Relaxed structures: Ge4SSe2Te

In Ge4SSe2Te, every Ge atom was replaced by Cd, Sn or Pb. Each began in the structure of Ge4SSe2Te, and the atoms and the lattice relaxed within its symmetry.

Ge4SSe2Te (R3m), relaxed in SOGGA11 (VASP) (doubtful: it relaxed to a cell whose proportions differ from the given one's by over 8%):
{"group": "R3m", "cell": {"a": 3.92, "c": 38.095}, "sites": [["Ge", "3a", 0, 0, 0.2484], ["Ge", "3a", 0, 0, 0.5076], ["Ge", "3a", 0, 0, 0.7465], ["Ge", "3a", 0, 0, 0.9974], ["S", "3a", 0, 0, 0.878], ["Se", "3a", 0, 0, 0.372], ["Se", "3a", 0, 0, 0.623], ["Te", "3a", 0, 0, 0.1272]]}

Cd4SSe2Te (R3m), unstable to distortion according to a learned potential, relaxed in SOGGA11 (VASP):
{"group": "R3m", "cell": {"a": 4.041, "c": 39.959}, "sites": [["Cd", "3a", 0, 0, 0.0025], ["Cd", "3a", 0, 0, 0.2541], ["Cd", "3a", 0, 0, 0.4928], ["Cd", "3a", 0, 0, 0.7506], ["S", "3a", 0, 0, 0.1221], ["Se", "3a", 0, 0, 0.3766], ["Se", "3a", 0, 0, 0.6279], ["Te", "3a", 0, 0, 0.8735]]}

Sn4SSe2Te (R3m), relaxed in PBEsol (our DFT code):
{"group": "R3m", "cell": {"a": 4.236, "c": 41.251}, "sites": [["S", "3a", 0, 0, 0.1225], ["Se", "3a", 0, 0, 0.3768], ["Se", "3a", 0, 0, 0.6276], ["Sn", "3a", 0, 0, 0.0023], ["Sn", "3a", 0, 0, 0.2533], ["Sn", "3a", 0, 0, 0.493], ["Sn", "3a", 0, 0, 0.7513], ["Te", "3a", 0, 0, 0.8732]]}

Sn4SSe2Te (R3m), relaxed in SOGGA11 (VASP):
{"group": "R3m", "cell": {"a": 4.215, "c": 40.748}, "sites": [["S", "3a", 0, 0, 0.1221], ["Se", "3a", 0, 0, 0.377], ["Se", "3a", 0, 0, 0.6279], ["Sn", "3a", 0, 0, 0.0027], ["Sn", "3a", 0, 0, 0.2536], ["Sn", "3a", 0, 0, 0.4924], ["Sn", "3a", 0, 0, 0.7515], ["Te", "3a", 0, 0, 0.8729]]}

Pb4SSe2Te (R3m), relaxed in SOGGA11 (VASP):
{"group": "R3m", "cell": {"a": 4.344, "c": 42.471}, "sites": [["Pb", "3a", 0, 0, 0.2488], ["Pb", "3a", 0, 0, 0.5067], ["Pb", "3a", 0, 0, 0.7466], ["Pb", "3a", 0, 0, 0.9978], ["S", "3a", 0, 0, 0.8775], ["Se", "3a", 0, 0, 0.3724], ["Se", "3a", 0, 0, 0.6234], ["Te", "3a", 0, 0, 0.1267]]}

Sn4SSe2Te (R3m), held on the lattice of Ge4SSe2Te, relaxed in r2SCAN (our DFT code):
{"group": "R3m", "cell": {"a": 3.95, "c": 42.843}, "sites": [["S", "3a", 0, 0, 0.1224], ["Se", "3a", 0, 0, 0.3768], ["Se", "3a", 0, 0, 0.6277], ["Sn", "3a", 0, 0, 0.0021], ["Sn", "3a", 0, 0, 0.2528], ["Sn", "3a", 0, 0, 0.4938], ["Sn", "3a", 0, 0, 0.7511], ["Te", "3a", 0, 0, 0.8732]]}

Sn4SSe2Te (R3m), held on the lattice of Ge4SSe2Te, relaxed in SOGGA11 (VASP) (doubtful: it relaxed to a cell whose proportions differ from the given one's by over 8%):
{"group": "R3m", "cell": {"a": 3.92, "c": 38.092}, "sites": [["S", "3a", 0, 0, 0.8783], ["Se", "3a", 0, 0, 0.3717], ["Se", "3a", 0, 0, 0.6226], ["Sn", "3a", 0, 0, 0.2483], ["Sn", "3a", 0, 0, 0.5082], ["Sn", "3a", 0, 0, 0.7463], ["Sn", "3a", 0, 0, 0.997], ["Te", "3a", 0, 0, 0.1275]]}
